Relaxed structures: W3MoS8

In W3MoS8, every Mo atom was replaced by Ti, V, Hf or Ta. Each began in the structure of W3MoS8, and the atoms and the lattice relaxed within its symmetry.

W3MoS8 (P-6m2), relaxed in rev-vdW-DF2 (VASP):
{"group": "P-6m2", "cell": {"a": 3.169, "c": 24.766}, "sites": [["Mo", "1b", 0, 0, 0.5], ["S", "2g", 0, 0, 0.1867], ["S", "2g", 0, 0, 0.3141], ["S", "2i", "2/3", "1/3", 0.0637], ["S", "2i", "2/3", "1/3", 0.4367], ["W", "1a", 0, 0, 0], ["W", "2i", "2/3", "1/3", 0.2504]]}

W3VS8 (P-6m2), spin-polarized, relaxed in rev-vdW-DF2 (VASP):
{"group": "P-6m2", "cell": {"a": 3.168, "c": 24.484}, "sites": [["S", "2g", 0, 0, 0.1883], ["S", "2g", 0, 0, 0.3171], ["S", "2i", "2/3", "1/3", 0.0644], ["S", "2i", "2/3", "1/3", 0.4396], ["V", "1b", 0, 0, 0.5], ["W", "1a", 0, 0, 0], ["W", "2i", "2/3", "1/3", 0.2527]]}

W3TaS8 (P-6m2), relaxed in rev-vdW-DF2 (VASP):
{"group": "P-6m2", "cell": {"a": 3.207, "c": 24.637}, "sites": [["S", "2g", 0, 0, 0.1864], ["S", "2g", 0, 0, 0.3133], ["S", "2i", "2/3", "1/3", 0.0635], ["S", "2i", "2/3", "1/3", 0.4348], ["Ta", "1b", 0, 0, 0.5], ["W", "1a", 0, 0, 0], ["W", "2i", "2/3", "1/3", 0.2498]]}
